Relaxed structures: In2Ga4AsP3Sb2

In In2Ga4AsP3Sb2, a fraction x of the Sb atoms was replaced by Bi. Every composition used one cell of 12 atoms with 2 of these sites, and the atoms and the lattice relaxed.

In2Ga4AsP3Sb2 (C2), relaxed in HISS (our DFT code):
{"group": "C2", "cell": {"a": 5.805, "b": 17.586, "c": 5.805, "beta": 90.42}, "sites": [["As", "2b", 0, 0.8199, 0.5], ["Ga", "4c", 0.2456, 0.2444, 0.2449], ["Ga", "4c", 0.2498, 0.0984, 0.7472], ["In", "4c", 0.2448, 0.4064, 0.7564], ["P", "2a", 0, 0.319, 0], ["P", "2a", 0, 0.6714, 0], ["P", "2b", 0, 0.1723, 0.5], ["Sb", "2a", 0, 0.01, 0], ["Sb", "2b", 0, 0.5089, 0.5]]}

In2Ga4AsP3Sb2 (C2), relaxed in optB88-vdW (CP2K):
{"group": "C2", "cell": {"a": 5.932, "b": 17.982, "c": 5.933, "beta": 90.45}, "sites": [["As", "2b", 0, 0.8198, 0.5], ["Ga", "4c", 0.2449, 0.2443, 0.2451], ["Ga", "4c", 0.2498, 0.0986, 0.7482], ["In", "4c", 0.2437, 0.4062, 0.7569], ["P", "2a", 0, 0.3184, 0], ["P", "2a", 0, 0.6717, 0], ["P", "2b", 0, 0.1724, 0.5], ["Sb", "2a", 0, 0.01, 0], ["Sb", "2b", 0, 0.5093, 0.5]]}

In2Ga4AsP3BiSb (C2), relaxed in PBEsol (our DFT code):
{"group": "C2", "cell": {"a": 5.843, "b": 17.779, "c": 5.846, "beta": 90.62}, "sites": [["As", "2b", 0, 0.8195, 0.5], ["Bi", "2b", 0, 0.5087, 0.5], ["Ga", "4c", 0.2455, 0.2442, 0.2471], ["Ga", "4c", 0.2464, 0.1006, 0.7509], ["In", "4c", 0.248, 0.4042, 0.7623], ["P", "2a", 0, 0.3171, 0], ["P", "2a", 0, 0.6729, 0], ["P", "2b", 0, 0.1732, 0.5], ["Sb", "2a", 0, 0.0107, 0]]}

In2Ga4AsP3BiSb (C2), relaxed in r2SCAN+rVV10 (our DFT code):
{"group": "C2", "cell": {"a": 5.839, "b": 17.77, "c": 5.842, "beta": 90.58}, "sites": [["As", "2a", 0, 0.3194, 0], ["Bi", "2a", 0, 0.0089, 0], ["Ga", "4c", 0.2457, 0.7442, 0.7473], ["Ga", "4c", 0.2464, 0.6004, 0.251], ["In", "4c", 0.2481, 0.9044, 0.2617], ["P", "2a", 0, 0.6731, 0], ["P", "2b", 0, 0.1728, 0.5], ["P", "2b", 0, 0.8171, 0.5], ["Sb", "2b", 0, 0.5107, 0.5]]}

In2Ga4AsP3BiSb (C2), relaxed in MS0 (VASP):
{"group": "C2", "cell": {"a": 5.844, "b": 17.96, "c": 5.855, "beta": 90.64}, "sites": [["As", "2b", 0, 0.8184, 0.5], ["Bi", "2b", 0, 0.5093, 0.5], ["Ga", "4c", 0.2408, 0.2442, 0.2456], ["Ga", "4c", 0.2495, 0.0998, 0.7559], ["In", "4c", 0.2498, 0.9051, 0.2438], ["P", "2a", 0, 0.3191, 0], ["P", "2a", 0, 0.6736, 0], ["P", "2b", 0, 0.1716, 0.5], ["Sb", "2a", 0, 0.0098, 0]]}

In2Ga4AsP3BiSb (C2), relaxed in HSE06 (our DFT code):
{"group": "C2", "cell": {"a": 5.87, "b": 17.825, "c": 5.872, "beta": 90.51}, "sites": [["As", "2a", 0, 0.3198, 0], ["Bi", "2a", 0, 0.0086, 0], ["Ga", "4c", 0.2456, 0.7444, 0.747], ["Ga", "4c", 0.2465, 0.6, 0.251], ["In", "4c", 0.2479, 0.9047, 0.2612], ["P", "2a", 0, 0.6729, 0], ["P", "2b", 0, 0.1726, 0.5], ["P", "2b", 0, 0.8178, 0.5], ["Sb", "2b", 0, 0.5101, 0.5]]}

In2Ga4AsP3BiSb (C2), relaxed in HISS (our DFT code):
{"group": "C2", "cell": {"a": 5.828, "b": 17.704, "c": 5.83, "beta": 90.48}, "sites": [["As", "2a", 0, 0.3198, 0], ["Bi", "2a", 0, 0.0086, 0], ["Ga", "4c", 0.2456, 0.7445, 0.747], ["Ga", "4c", 0.2465, 0.5999, 0.251], ["In", "4c", 0.2479, 0.9048, 0.2609], ["P", "2a", 0, 0.6728, 0], ["P", "2b", 0, 0.1725, 0.5], ["P", "2b", 0, 0.8179, 0.5], ["Sb", "2b", 0, 0.5101, 0.5]]}

In2Ga4AsP3BiSb (C2), relaxed in optB88-vdW (CP2K):
{"group": "C2", "cell": {"a": 5.954, "b": 18.167, "c": 5.958, "beta": 90.76}, "sites": [["As", "2b", 0, 0.8196, 0.5], ["Bi", "2b", 0, 0.509, 0.5], ["Ga", "4c", 0.2453, 0.2441, 0.2465], ["Ga", "4c", 0.2456, 0.1004, 0.7506], ["In", "4c", 0.2471, 0.4041, 0.7618], ["P", "2a", 0, 0.3172, 0], ["P", "2a", 0, 0.6728, 0], ["P", "2b", 0, 0.1734, 0.5], ["Sb", "2a", 0, 0.0106, 0]]}

In2Ga4AsP3Bi2 (C2), relaxed in PBEsol (our DFT code):
{"group": "C2", "cell": {"a": 5.852, "b": 18.056, "c": 5.852, "beta": 91.2}, "sites": [["As", "2a", 0, 0.3183, 0], ["Bi", "2a", 0, 0.0095, 0], ["Bi", "2b", 0, 0.5108, 0.5], ["Ga", "4c", 0.2458, 0.7439, 0.7449], ["Ga", "4c", 0.2498, 0.6028, 0.2467], ["In", "4c", 0.244, 0.9015, 0.2578], ["P", "2a", 0, 0.6749, 0], ["P", "2b", 0, 0.1737, 0.5], ["P", "2b", 0, 0.8166, 0.5]]}

In2Ga4AsP3Bi2 (C2), relaxed in r2SCAN+rVV10 (our DFT code):
{"group": "C2", "cell": {"a": 5.86, "b": 17.942, "c": 5.861, "beta": 90.75}, "sites": [["As", "2b", 0, 0.8183, 0.5], ["Bi", "2a", 0, 0.0104, 0], ["Bi", "2b", 0, 0.5091, 0.5], ["Ga", "4c", 0.2459, 0.2442, 0.2451], ["Ga", "4c", 0.2498, 0.1022, 0.7468], ["In", "4c", 0.2443, 0.4025, 0.7574], ["P", "2a", 0, 0.3167, 0], ["P", "2a", 0, 0.6733, 0], ["P", "2b", 0, 0.1744, 0.5]]}

In2Ga4AsP3Bi2 (C2), relaxed in HSE06 (our DFT code):
{"group": "C2", "cell": {"a": 5.894, "b": 17.984, "c": 5.894, "beta": 90.62}, "sites": [["As", "2a", 0, 0.3187, 0], ["Bi", "2a", 0, 0.0087, 0], ["Bi", "2b", 0, 0.5099, 0.5], ["Ga", "4c", 0.2457, 0.7445, 0.745], ["Ga", "4c", 0.2498, 0.6016, 0.2469], ["In", "4c", 0.2443, 0.9029, 0.2572], ["P", "2a", 0, 0.6741, 0], ["P", "2b", 0, 0.1731, 0.5], ["P", "2b", 0, 0.8174, 0.5]]}
